Relaxed structures: Mn7P4

In Mn7P4, a fraction x of the P atoms was replaced by As. Every composition used one cell of 11 atoms with 4 of these sites, and the atoms and the lattice relaxed.

Mn7AsP3 (P-6m2), spin-polarized, relaxed in PBEsol (VASP):
{"group": "P-6m2", "cell": {"a": 6.883, "c": 3.181}, "sites": [["As", "1a", 0, 0, 0], ["Mn", "1e", "2/3", "1/3", 0], ["Mn", "3j", 0.2087, 0.4173, 0], ["Mn", "3k", 0.282, 0.141, 0.5], ["P", "3k", 0.0178, 0.5089, 0.5]]}

Mn7As2P2 (Amm2), spin-polarized, relaxed in PBEsol (VASP):
{"group": "Amm2", "cell": {"a": 3.226, "b": 6.894, "c": 12.123}, "sites": [["As", "2a", 0, 0, 0.6666], ["As", "2b", 0.5, 0, 0.1773], ["Mn", "2a", 0, 0, 0.4601], ["Mn", "2a", 0, 0, 0.9913], ["Mn", "2b", 0.5, 0, 0.8059], ["Mn", "4d", 0, 0.1986, 0.2779], ["Mn", "4e", 0.5, 0.2023, 0.592], ["P", "4e", 0.5, 0.237, 0.4128]]}

Mn7As3P (Amm2), spin-polarized, relaxed in PBEsol (VASP):
{"group": "Amm2", "cell": {"a": 3.29, "b": 7.011, "c": 12.203}, "sites": [["As", "2a", 0, 0, 0.336], ["As", "4e", 0.5, 0.2395, 0.5888], ["Mn", "2a", 0, 0, 0.5366], ["Mn", "2a", 0, 0, 0.9825], ["Mn", "2b", 0.5, 0, 0.2026], ["Mn", "4d", 0, 0.1876, 0.7382], ["Mn", "4e", 0.5, 0.2099, 0.3991], ["P", "2b", 0.5, 0, 0.8236]]}

Mn7As4 (P-6m2), spin-polarized, relaxed in PBEsol (VASP):
{"group": "P-6m2", "cell": {"a": 7.111, "c": 3.328}, "sites": [["As", "1a", 0, 0, 0], ["As", "3k", 0.0171, 0.5086, 0.5], ["Mn", "1e", "2/3", "1/3", 0], ["Mn", "3j", 0.1997, 0.3994, 0], ["Mn", "3k", 0.2669, 0.1334, 0.5]]}
